Cubic TiSn2TaO6 from first principles

TiSn2TaO6 was modelled from ScPb2TaO6 (Fm-3m) by replacing Pb by Sn, then replacing Sc by Ti.

The geometry is from r2SCAN (VASP, 520 eV cutoff) under symmetry constraints. Single-point runs followed with the hybrid HSE06 (VASP). Values from PBEsol (VASP) and the machine-learned potential SevenNet-0 follow a separate relaxation.

Computing times, on virtual CPUs of a shared Intel Xeon server
Method | k-points | One run
r2SCAN (VASP) | 7×7×7 | 2.6 min on 1 CPU
PBEsol (VASP) | 7×7×7 | 68 s on 1 CPU
HSE06 (VASP) | 6×6×6 | 8.9 min on 16 CPUs
SevenNet-0 | n/a | under 1 s on 1 CPU
One run is the wall time to compute the 10-atom cell from scratch, at fixed geometry with those k-points, plus any analysis of its bands, orbitals and charges, which differs between methods. HSE06 (VASP) takes its exact exchange from every second k-point along each axis.

A machine-learned potential finds that this structure, once disturbed, distorts and gains at least 34 meV per atom. Optical values are for the mean permittivity over polarisations, from direct transitions, broadened by 0.1 eV or more, and lack excitons, local fields and phonons. They have a k-mesh of their own (10×10×10), which can leave them a few per cent off. Free electrons have Gaussian fillings of 0.2 eV here, and an assumed damping of 0.1 eV. In tests on transparent crystals, the index at 589 nm was typically 11% too high in PBEsol and 6% too high in r2SCAN. In tests on known metals, the reflectance of orange or red light was typically 5 points off, but up to 30 in coloured ones such as copper and gold. In tests on known crystals, the index and extinction at 193 nm were typically 0.1 off, and at times 0.6. HSE06 tends to make a metal's bands too wide and its moments too large, so a GGA is often nearer to measurement. The density of states is a broadened average over interpolated bands, and can be 20% or more from the value at the Fermi level itself.

Cubic, Fm-3m (No. 225), with a = 7.977 Å
O 24e (0, 0, 0.250)
Ti 4a (0, 0, 0)
Ta 4b (0, 0, 1/2)
Sn 8c (1/4, 1/4, 1/4)

Property | r2SCAN | HSE06 | PBEsol | SevenNet-0
Formation energy (eV/atom) | −2.271 | n/a | −2.213 | −2.156
Volume per atom (Å³) | 12.69 | n/a | 12.51 | 12.97
Reflectance at 589 nm (%) | 12.1 | n/a | 16.4 | n/a
Refractive index at 589 nm | 2.06 | n/a | 2.35 | n/a
Extinction coefficient at 193 nm | 2.39 | n/a | 1.95 | n/a
Density of states at E_F (states/eV per atom) | 0.35 | 0.28 | 0.35 | n/a
Highest phonon at Γ (cm⁻¹) | n/a | n/a | 803 | 814

It has no band gap in r2SCAN, and the states at the Fermi level are mainly Ti d and Ta d. It has none in HSE06 either.

At 0 K, PBEsol finds it unstable, with imaginary vibration at the zone centre (down to 116i cm⁻¹).